Relaxed structures: Rb5Hg19

In Rb5Hg19, one Hg atom in 19 (4-fold site) was replaced by Al, Cd or Au. All runs used one cell of 24 atoms, in which the atoms and the lattice relaxed.

Al substituting for Hg (4-fold site) in Rb5Hg19 (I4/m), 1 in 19, relaxed in r2SCAN (VASP):
{"group": "I-4", "cell": {"a": 11.655, "c": 10.997}, "sites": [["Al", "2c", 0, 0.5, 0.25], ["Hg", "2b", 0, 0, 0.5], ["Hg", "2d", 0, 0.5, 0.75], ["Hg", "8g", 0.0803, 0.1679, 0.2785], ["Hg", "8g", 0.0922, 0.1752, 0.728], ["Hg", "8g", 0.1026, 0.6814, 0.1428], ["Hg", "8g", 0.1102, 0.7065, 0.8734], ["Rb", "2a", 0, 0, 0], ["Rb", "8g", 0.117, 0.6829, 0.5086]]}

Al substituting for Hg (4-fold site) in Rb5Hg19 (I4/m), 1 in 19, relaxed in PBEsol (VASP):
{"group": "I-4", "cell": {"a": 11.45, "c": 10.679}, "sites": [["Al", "2c", 0, 0.5, 0.25], ["Hg", "2b", 0, 0, 0.5], ["Hg", "2d", 0, 0.5, 0.75], ["Hg", "8g", 0.0783, 0.1691, 0.2803], ["Hg", "8g", 0.0874, 0.1735, 0.7259], ["Hg", "8g", 0.1048, 0.6853, 0.1427], ["Hg", "8g", 0.1124, 0.7064, 0.8691], ["Rb", "2a", 0, 0, 0], ["Rb", "8g", 0.1182, 0.6807, 0.5072]]}

Cd substituting for Hg (4-fold site) in Rb5Hg19 (I4/m), 1 in 19, relaxed in r2SCAN (VASP):
{"group": "I-4", "cell": {"a": 11.779, "c": 10.931}, "sites": [["Cd", "2c", 0, 0.5, 0.25], ["Hg", "2b", 0, 0, 0.5], ["Hg", "2d", 0, 0.5, 0.75], ["Hg", "8g", 0.0798, 0.1713, 0.2842], ["Hg", "8g", 0.0844, 0.1728, 0.7211], ["Hg", "8g", 0.1096, 0.6979, 0.1382], ["Hg", "8g", 0.1121, 0.706, 0.8648], ["Rb", "2a", 0, 0, 0], ["Rb", "8g", 0.1184, 0.6792, 0.5043]]}

Cd substituting for Hg (4-fold site) in Rb5Hg19 (I4/m), 1 in 19, relaxed in PBEsol (VASP):
{"group": "I-4", "cell": {"a": 11.521, "c": 10.676}, "sites": [["Cd", "2c", 0, 0.5, 0.25], ["Hg", "2b", 0, 0, 0.5], ["Hg", "2d", 0, 0.5, 0.75], ["Hg", "8g", 0.0784, 0.1719, 0.285], ["Hg", "8g", 0.0809, 0.1721, 0.7187], ["Hg", "8g", 0.1113, 0.7006, 0.1383], ["Hg", "8g", 0.1137, 0.7054, 0.8631], ["Rb", "2a", 0, 0, 0], ["Rb", "8g", 0.1191, 0.6771, 0.5031]]}

Au substituting for Hg (4-fold site) in Rb5Hg19 (I4/m), 1 in 19, relaxed in r2SCAN (VASP):
{"group": "I-4", "cell": {"a": 11.821, "c": 10.778}, "sites": [["Au", "2c", 0, 0.5, 0.25], ["Hg", "2b", 0, 0, 0.5], ["Hg", "2d", 0, 0.5, 0.75], ["Hg", "8g", 0.0803, 0.1676, 0.2871], ["Hg", "8g", 0.086, 0.1737, 0.7187], ["Hg", "8g", 0.1104, 0.6941, 0.1429], ["Hg", "8g", 0.1116, 0.7061, 0.8638], ["Rb", "2a", 0, 0, 0], ["Rb", "8g", 0.116, 0.6726, 0.4966]]}

Au substituting for Hg (4-fold site) in Rb5Hg19 (I4/m), 1 in 19, relaxed in PBEsol (VASP):
{"group": "I-4", "cell": {"a": 11.541, "c": 10.497}, "sites": [["Au", "2c", 0, 0.5, 0.25], ["Hg", "2b", 0, 0, 0.5], ["Hg", "2d", 0, 0.5, 0.75], ["Hg", "8g", 0.079, 0.1691, 0.2861], ["Hg", "8g", 0.0827, 0.1734, 0.7176], ["Hg", "8g", 0.111, 0.6958, 0.1433], ["Hg", "8g", 0.1128, 0.7051, 0.863], ["Rb", "2a", 0, 0, 0], ["Rb", "8g", 0.1171, 0.672, 0.4974]]}
